YNbN2Se (P-6m2)

This crystal was modelled from YNbN2S (P-6m2; itself made from Zr2N2S by substitution) by replacing S by Se.

Structure relaxed by PBEsol in the program Quantum ESPRESSO. Relaxed separately: the machine-learned potential PET-MAD-S 1.6.

Computing times, on virtual CPUs of a shared server
Method | k-points | One run
PBEsol (Quantum ESPRESSO) | 10×10×3 | 2.5 min on 2 CPUs
r2SCAN (VASP) | 10×10×3 | not given
PET-MAD-S 1.6 | n/a | under 1 s on 1 CPU
One run is the wall time to compute the 10-atom cell from scratch, at fixed geometry with those k-points, plus any analysis of its bands, orbitals and charges, which differs between methods.

The density of states is a broadened average over interpolated bands, and can be 20% or more from the value at the Fermi level itself. The orbitals' densities at the program's own Fermi level add up to more than the PBEsol density of states. Two such values in three are over 10% too low, and some by half.

Formation energy (eV/atom): PBEsol gives −1.415, PET-MAD-S 1.6 gives −1.551
Volume per atom (Å³): PBEsol gives 15.30, PET-MAD-S 1.6 gives 15.67
Bulk modulus (GPa): PET-MAD-S 1.6 gives 148
Density of states within 0.4 eV of E_F (states/eV per atom): PBEsol gives 0.11

It has no band gap in PBEsol, and the states at the Fermi level are mainly Se p and Nb d.

At 0 K, PET-MAD-S 1.6 finds no imaginary vibration in a supercell of 40 atoms.

The crystal is hexagonal (P-6m2). Its primitive cell in JSON:
{"lattice_angstrom": [[0.0, 3.172, 1.8314], [0.0, -3.172, 1.8314], [13.1664, 0.0, 0.0]], "species": ["N", "N", "N", "N", "Se", "Se", "Y", "Y", "Nb", "Nb"], "fractional": [[0.6667, 0.3333, 0.339], [0.3333, 0.6667, 0.7926], [0.3333, 0.6667, 0.2074], [0.6667, 0.3333, 0.661], [0.0, 0.0, 0.0], [0.0, 0.0, 0.5], [0.6667, 0.3333, 0.8455], [0.6667, 0.3333, 0.1545], [0.3333, 0.6667, 0.3519], [0.3333, 0.6667, 0.6481]]}